Relaxed structures: Zn6STe5

One point defect at a time was put into Zn6STe5: S-on-Te antisite (site 1 of 5); Te vacancy (site 2 of 5); Zn interstitial. The perfect cell has 24 atoms. Its lattice was held, and the atoms relaxed.

Zn6STe5 (Pm), relaxed in r2SCAN:
{"group": "Pm", "cell": {"a": 7.339, "b": 4.247, "c": 10.372, "beta": 90.17}, "sites": [["S", "1b", 0.8325, 0.5, 0.9153], ["Te", "1a", 0.3337, 0, 0.9164], ["Te", "1a", 0.6725, 0, 0.5934], ["Te", "1a", 0.9943, 0, 0.2392], ["Te", "1b", 0.1624, 0.5, 0.5847], ["Te", "1b", 0.5061, 0.5, 0.2516], ["Zn", "1a", 0.3341, 0, 0.1684], ["Zn", "1a", 0.6883, 0, 0.8474], ["Zn", "1a", 0.9983, 0, 0.4926], ["Zn", "1b", 0.1421, 0.5, 0.8414], ["Zn", "1b", 0.5027, 0.5, 0.5068], ["Zn", "1b", 0.833, 0.5, 0.1429]]}

Zn6STe5 (Pm), relaxed in PBEsol:
{"group": "Pm", "cell": {"a": 7.283, "b": 4.215, "c": 10.292, "beta": 90.17}, "sites": [["S", "1b", 0.832, 0.5, 0.915], ["Te", "1a", 0.3339, 0, 0.9161], ["Te", "1a", 0.6727, 0, 0.5936], ["Te", "1a", 0.9941, 0, 0.2391], ["Te", "1b", 0.1624, 0.5, 0.5848], ["Te", "1b", 0.5064, 0.5, 0.2519], ["Zn", "1a", 0.3343, 0, 0.1684], ["Zn", "1a", 0.6886, 0, 0.8477], ["Zn", "1a", 0.9983, 0, 0.4923], ["Zn", "1b", 0.1417, 0.5, 0.8416], ["Zn", "1b", 0.5027, 0.5, 0.507], ["Zn", "1b", 0.8329, 0.5, 0.1426]]}

A neutral S-on-Te antisite (site 1 of 5) in Zn6STe5 (Pm), 24-atom cell, relaxed in r2SCAN:
24
Lattice="-7.3393 4.2473 -0.0111 7.3393 4.2473 0.0111 -0.0157 4.2473 -10.3725" pbc="T T T"
Te -4.893 8.467 -9.566
Te 2.447 8.522 -9.555
S -1.276 6.371 -9.522
S -1.247 10.618 -9.494
Zn 1.041 6.371 -8.8
Zn -2.318 8.51 -8.763
Zn 5.022 8.479 -8.752
Zn 1.027 10.618 -8.713
Te -2.438 4.215 -6.104
Te -6.157 6.371 -6.069
Te 1.232 6.371 -6.071
Te -2.438 8.527 -6.104
Zn -3.65 6.371 -5.252
Zn -0.02 4.271 -5.123
Zn -0.02 8.471 -5.123
Zn 3.682 6.371 -4.993
Te -3.648 6.371 -2.606
S 3.709 6.371 -2.574
Te -0.034 4.249 -2.487
Te -0.034 8.493 -2.487
Zn -4.803 4.091 -1.828
Zn 2.536 4.404 -1.817
Zn -1.368 2.124 -1.564
Zn -1.236 6.371 -1.499

A neutral S-on-Te antisite (site 1 of 5) in Zn6STe5 (Pm), 24-atom cell, relaxed in PBEsol:
24
Lattice="-7.2826 4.2147 -0.0108 7.2826 4.2147 0.0108 -0.0153 4.2147 -10.2924" pbc="T T T"
Te -4.856 8.402 -9.491
Te 2.427 8.457 -9.48
S -1.27 6.322 -9.447
S -1.241 10.537 -9.419
Zn 1.03 6.322 -8.734
Zn -2.298 8.445 -8.698
Zn 4.985 8.414 -8.687
Zn 1.015 10.537 -8.646
Te -2.419 4.18 -6.058
Te -2.419 8.464 -6.058
Te -6.11 6.322 -6.021
Te 1.226 6.322 -6.03
Zn -3.621 6.322 -5.214
Zn -0.018 4.24 -5.081
Zn -0.018 8.404 -5.081
Zn 3.655 6.322 -4.952
Te -3.619 6.322 -2.587
S 3.684 6.322 -2.554
Te -0.032 4.216 -2.466
Te -0.032 8.429 -2.466
Zn -4.763 4.058 -1.815
Zn 2.52 4.372 -1.804
Zn -1.361 2.107 -1.551
Zn -1.227 6.322 -1.485

A neutral Te vacancy (site 2 of 5) in Zn6STe5 (Pm), 24-atom cell, relaxed in r2SCAN:
23
Lattice="-7.3393 4.2473 -0.0111 7.3393 4.2473 0.0111 -0.0157 4.2473 -10.3725" pbc="T T T"
S -1.228 6.451 -9.497
Te -4.915 8.484 -9.458
Te 2.402 8.54 -9.486
S -1.297 10.661 -9.435
Zn -2.293 8.544 -9.21
Zn 1.055 6.43 -8.678
Zn 4.941 8.685 -8.602
Zn 0.969 10.581 -8.646
Te -2.675 4.487 -6.058
Te 1.265 6.301 -6.038
Te -6.298 6.479 -6.023
Zn -3.555 6.898 -5.366
Zn 3.625 5.077 -5.167
Zn -0.288 4.366 -5.131
Zn 0.491 8.48 -4.932
Te 3.728 6.339 -2.683
Te -3.669 6.384 -2.609
Te -0.064 4.288 -2.48
Te -0.05 8.48 -2.402
Zn -4.849 4.218 -1.749
Zn 2.448 4.271 -1.719
Zn -1.253 2.16 -1.523
Zn -1.309 6.358 -1.451

A neutral Te vacancy (site 2 of 5) in Zn6STe5 (Pm), 24-atom cell, relaxed in PBEsol:
23
Lattice="-7.2826 4.2147 -0.0108 7.2826 4.2147 0.0108 -0.0153 4.2147 -10.2924" pbc="T T T"
S -1.229 6.393 -9.408
Te -4.889 8.427 -9.399
Te 2.388 8.476 -9.414
S -1.288 10.589 -9.35
Zn -2.286 8.477 -9.122
Zn 1.035 6.387 -8.612
Zn 0.969 10.509 -8.578
Zn 4.914 8.582 -8.53
Te -2.676 4.404 -5.992
Te 1.269 6.245 -5.988
Te -6.22 6.446 -5.968
Zn -3.52 6.819 -5.329
Zn -0.289 4.336 -5.086
Zn 3.63 5.034 -5.149
Zn 0.475 8.419 -4.901
Te 3.705 6.304 -2.688
Te -3.639 6.345 -2.606
Te -0.064 4.26 -2.455
Te -0.064 8.422 -2.382
Zn -4.818 4.192 -1.755
Zn 2.434 4.256 -1.714
Zn -1.252 2.153 -1.494
Zn -1.302 6.312 -1.43

A neutral Zn interstitial in Zn6STe5 (Pm), 24-atom cell, relaxed in r2SCAN:
25
Lattice="-7.3393 4.2473 -0.0111 7.3393 4.2473 0.0111 -0.0157 4.2473 -10.3725" pbc="T T T"
S -1.22 6.371 -9.542
Te -4.956 8.539 -9.532
Te 2.384 8.45 -9.521
S -1.289 10.618 -9.514
Zn -2.306 8.51 -8.811
Zn 5.034 8.479 -8.8
Zn 0.952 10.618 -8.765
Zn 0.98 6.371 -8.742
Zn -3.697 6.371 -7.932
Te -2.375 4.196 -6.122
Te -6.143 6.371 -6.062
Te 1.203 6.371 -6.074
Te -2.375 8.546 -6.122
Zn -3.601 6.371 -5.247
Zn 3.677 6.371 -5.186
Zn 0.016 4.259 -5.096
Zn 0.016 8.483 -5.096
Te -3.633 6.371 -2.601
Te 3.711 6.371 -2.559
Te -0.046 4.262 -2.489
Te -0.046 8.48 -2.489
Zn 2.438 4.242 -1.755
Zn -4.901 4.253 -1.766
Zn -1.194 2.124 -1.514
Zn -1.243 6.371 -1.487

A neutral Zn interstitial in Zn6STe5 (Pm), 24-atom cell, relaxed in PBEsol:
25
Lattice="-7.2826 4.2147 -0.0108 7.2826 4.2147 0.0108 -0.0153 4.2147 -10.2924" pbc="T T T"
S -1.23 6.322 -9.458
Te -4.911 8.473 -9.454
Te 2.371 8.386 -9.443
S -1.271 10.537 -9.437
Zn -2.284 8.454 -8.754
Zn 0.964 6.322 -8.68
Zn 4.998 8.405 -8.743
Zn 0.957 10.537 -8.693
Zn -3.666 6.322 -7.862
Te -2.359 4.169 -6.086
Te -2.359 8.475 -6.086
Te -6.092 6.322 -6.014
Te 1.191 6.322 -6.034
Zn -3.574 6.322 -5.191
Zn 3.647 6.322 -5.159
Zn 0.014 4.226 -5.056
Zn 0.014 8.418 -5.056
Te -3.601 6.322 -2.571
Te 3.684 6.322 -2.551
Te -0.049 4.228 -2.467
Te -0.049 8.417 -2.467
Zn -4.863 4.217 -1.752
Zn 2.419 4.213 -1.741
Zn -1.192 2.107 -1.495
Zn -1.227 6.322 -1.471
